Relaxed structures: Si5GeN8

One point defect at a time was put into Si5GeN8: N vacancy (site 6 of 8); N vacancy (site 8 of 8); Ge interstitial. The perfect cell has 28 atoms. Its lattice was held, and the atoms relaxed.

Si5GeN8 (Pm), relaxed in PBE (VASP):
{"group": "Pm", "cell": {"a": 7.718, "b": 2.955, "c": 7.741, "beta": 119.79}, "sites": [["Ge", "1a", 0.2305, 0, 0.8265], ["N", "1a", 0.3345, 0, 0.3042], ["N", "1a", 0.3373, 0, 0.6605], ["N", "1a", 0.7004, 0, 0.0302], ["N", "1a", 0.9574, 0, 0.659], ["N", "1b", 0.0309, 0.5, 0.3277], ["N", "1b", 0.3011, 0.5, 0.9823], ["N", "1b", 0.6663, 0.5, 0.3318], ["N", "1b", 0.6719, 0.5, 0.7026], ["Si", "1a", 0.175, 0, 0.4041], ["Si", "1a", 0.5967, 0, 0.7693], ["Si", "1b", 0.4096, 0.5, 0.2381], ["Si", "1b", 0.7689, 0.5, 0.1743], ["Si", "1b", 0.8197, 0.5, 0.5894]]}

A neutral N vacancy (site 6 of 8) in Si5GeN8 (Pm), 28-atom cell, spin-polarized, relaxed in PBE (VASP):
27
Lattice="0 0 5.9099 7.7179 0.0074 0 -3.8525 6.7148 0" pbc="T T T"
Si 5.251 1.184 0.745
Si 2.173 1.645 0.743
Si 4.062 3.967 0.74
N 2.493 4.742 0.734
N -0.995 2.163 0.76
N 3.833 2.24 0.751
N -1.501 6.615 0.77
N 5.262 0.208 2.216
Si -0.019 2.608 2.216
N 0.13 4.374 2.216
N 4.862 4.427 2.216
Si 1.667 5.186 2.216
Ge -1.363 5.507 2.216
Si 5.251 1.184 3.687
Si 2.173 1.645 3.689
N -0.995 2.163 3.673
N 3.833 2.24 3.681
Si 4.062 3.967 3.692
N 2.493 4.742 3.698
N -1.501 6.615 3.662
N 5.257 0.217 5.171
N 1.389 2.072 5.171
Si -0.219 2.72 5.171
N 4.869 4.409 5.171
N 0.037 4.458 5.171
Si 1.628 5.179 5.171
Ge -1.426 5.591 5.171

A neutral N vacancy (site 8 of 8) in Si5GeN8 (Pm), 28-atom cell, spin-polarized, relaxed in PBE (VASP):
27
Lattice="0 0 5.9099 7.7179 0.0074 0 -3.8525 6.7148 0" pbc="T T T"
Si 5.26 1.109 0.738
Si 2.238 1.601 0.741
N 3.867 2.211 0.745
Si 4.056 3.951 0.743
N -1.476 6.597 0.737
N -1.024 2.186 0.755
N 2.495 4.762 0.756
N 1.409 2.056 2.216
Si -0.197 2.748 2.216
N 4.859 4.409 2.216
N 0.071 4.5 2.216
Si 1.635 5.326 2.216
Ge -1.43 5.557 2.216
Si 5.26 1.109 3.695
Si 2.238 1.601 3.692
N -1.024 2.186 3.677
N 3.867 2.211 3.687
Si 4.056 3.951 3.69
N 2.495 4.762 3.676
N -1.476 6.597 3.696
N 5.282 0.186 5.171
N 1.415 2.054 5.171
Si -0.216 2.696 5.171
N 0.062 4.42 5.171
N 4.858 4.407 5.171
Si 1.645 5.17 5.171
Ge -1.401 5.539 5.171

A neutral Ge interstitial in Si5GeN8 (Pm), 28-atom cell, relaxed in PBE (VASP):
29
Lattice="0 0 5.9099 7.7179 0.0074 0 -3.8525 6.7148 0" pbc="T T T"
Si 5.271 1.151 0.743
Si 2.281 1.627 0.732
N -1.066 2.228 0.675
N 3.902 2.236 0.745
Si 4.062 3.969 0.743
N 2.466 4.696 0.734
N -1.413 6.623 0.729
N 1.564 2.233 2.206
Si -0.184 2.571 2.158
N 0.009 4.354 2.175
N 4.824 4.484 2.23
Si 1.58 5.036 2.212
Ge -1.364 5.544 2.185
N 5.288 0.151 2.253
Ge 7.622 0.124 2.979
Si 5.241 1.142 3.749
Si 2.309 1.685 3.692
N -1.037 2.201 3.684
N 3.923 2.262 3.727
Si 4.053 4.001 3.718
N 2.38 4.554 3.702
N -1.383 6.647 3.652
N 0.026 4.448 5.148
N 5.226 0.169 5.204
N 1.421 2.06 5.166
Si -0.213 2.73 5.157
N 4.851 4.459 5.186
Si 1.617 5.139 5.173
Ge -1.416 5.592 5.151
